Relaxed structures: Fe2SSe

In Fe2SSe, a fraction x of the Se atoms was replaced by Te. Every composition used one cell of 16 atoms with 4 of these sites, and the atoms and the lattice relaxed.

Fe2SSe (P4mm), relaxed in r2SCAN+D3(BJ) (VASP):
{"group": "P4mm", "cell": {"a": 3.603, "c": 5.198}, "sites": [["Fe", "2c", 0, 0.5, 0.0015], ["S", "1a", 0, 0, 0.2218], ["Se", "1b", 0.5, 0.5, 0.7309]]}

Fe8S4TeSe3 (I4mm), relaxed in rev-vdW-DF2 (VASP):
{"group": "I4mm", "cell": {"a": 7.261, "c": 10.61}, "sites": [["Fe", "8d", 0, 0.2492, 0.4989], ["Fe", "8d", 0, 0.253, 0.9968], ["S", "8c", 0.2496, 0.2496, 0.3883], ["Se", "2a", 0, 0, 0.6341], ["Se", "4b", 0, 0.5, 0.1328], ["Te", "2a", 0, 0, 0.1528]]}

Fe4S2TeSe (P4mm), relaxed in r2SCAN+D3(BJ) (VASP):
{"group": "P4mm", "cell": {"a": 5.146, "c": 5.394}, "sites": [["Fe", "4d", 0.2523, 0.2523, 0.992], ["S", "2c", 0, 0.5, 0.7862], ["Se", "1b", 0.5, 0.5, 0.2528], ["Te", "1a", 0, 0, 0.2952]]}

Fe4S2TeSe (P4mm), relaxed in rev-vdW-DF2 (VASP):
{"group": "P4mm", "cell": {"a": 5.158, "c": 5.389}, "sites": [["Fe", "4d", 0.2479, 0.2479, 0.9926], ["S", "2c", 0, 0.5, 0.7798], ["Se", "1a", 0, 0, 0.2582], ["Te", "1b", 0.5, 0.5, 0.3007]]}

Fe8S4Te3Se (I4mm), relaxed in rev-vdW-DF2 (VASP):
{"group": "I4mm", "cell": {"a": 7.331, "c": 10.886}, "sites": [["Fe", "8d", 0, 0.2472, 0.4954], ["Fe", "8d", 0, 0.2507, 0.994], ["S", "8c", 0.2498, 0.2498, 0.3909], ["Se", "2a", 0, 0, 0.6268], ["Te", "2a", 0, 0, 0.1463], ["Te", "4b", 0, 0.5, 0.1472]]}

Fe2STe (P4mm), relaxed in r2SCAN+D3(BJ) (VASP):
{"group": "P4mm", "cell": {"a": 3.68, "c": 5.493}, "sites": [["Fe", "2c", 0, 0.5, 0.0145], ["S", "1a", 0, 0, 0.2093], ["Te", "1b", 0.5, 0.5, 0.7173]]}

Fe2STe (P4mm), relaxed in rev-vdW-DF2 (VASP):
{"group": "P4mm", "cell": {"a": 3.685, "c": 5.484}, "sites": [["Fe", "2c", 0, 0.5, 0.0139], ["S", "1a", 0, 0, 0.2165], ["Te", "1b", 0.5, 0.5, 0.7114]]}
